Al8AsN7 (F-43m)

This crystal was derived from AlAs (F-43m) by replacing 87.5% of the As by N in an ordered pattern.

How was it computed?
We optimised the atoms and lattice with plane-wave r2SCAN in our DFT code, keeping the symmetry. We then ran the hybrid HSE06 (our DFT code) on the result.

Computing times, on virtual CPUs of a shared AMD EPYC server
Method | k-points | One run
r2SCAN (our DFT code) | 5×5×5 | 34 s on 1 CPU
r2SCAN (VASP) | 5×5×5 | not given
r2SCAN+rVV10 (VASP) | 5×5×5 | not given
SCAN+rVV10 (VASP) | 5×5×5 | not given
DD-r2SCANH (VASP) | 3×3×3 | not given
HSE06 (our DFT code) | 5×5×5 | 68 s on 2 CPUs
One run is the wall time to compute the 16-atom cell from scratch, at fixed geometry with those k-points, plus any analysis of its bands, orbitals and charges, which differs between methods. One run of DD-r2SCANH (VASP) leaves out the run for its permittivity.

For the thermal conductivity, force constants were fitted to randomly displaced supercells, with k-meshes of their own, for the phonons' Boltzmann equation with three-phonon, four-phonon and isotope scattering. The crystal is perfect, ordered and at its 0 K volume, and conduction and scattering by electrons are left out. With r2SCAN or PBEsol, half of about 90 measured crystals came within a fifth and nine in ten within a factor of 2, not counting the softest and most anharmonic, for which no value is given. A random alloy can conduct several times less than an ordered one, and tens of times less if its masses differ widely. A learned potential lacks long-range dipole forces, and is typically 10 to 25% from DFT.

What does the calculation predict?
Property | r2SCAN | HSE06
Band gap (eV) | 0.44 | 0.94
Formation energy (eV/atom) | −1.219 | n/a
Volume per atom (Å³) | 11.73 | n/a
Mean lattice thermal conductivity at 300 K (W/(m K)) | 54 | n/a

In r2SCAN the gap is direct in this ordered cell; the valence edge is mainly As p and N p; the conduction edge is mainly Al p and N s. The hybrid DD-r2SCANH in the program VASP disagrees on the band gap, giving 1.61 eV. Local-orbital PBEsol in the program CP2K disagrees on the band gap, giving 0.00 eV.

What is known of its stability?
At 0 K, r2SCAN finds no imaginary vibration at the zone centre. Its r2SCAN energy of mixing from AlAs and AlN in the F-43m structure is +269 meV/atom.

Where are the atoms?
data_Al8AsN7
_symmetry_space_group_name_H-M 'F-43m'
_symmetry_Int_Tables_number 216
_cell_length_a 9.088
_cell_length_b 9.088
_cell_length_c 9.088
_cell_angle_alpha 90
_cell_angle_beta 90
_cell_angle_gamma 90
loop_
_atom_site_label
_atom_site_fract_x
_atom_site_fract_y
_atom_site_fract_z
Al1 0.1389 0.1389 0.3611
Al2 0.1244 0.1244 0.8756
N1 0.0007 0.25 0.25
N2 0 0 0
As1 0 0 0.5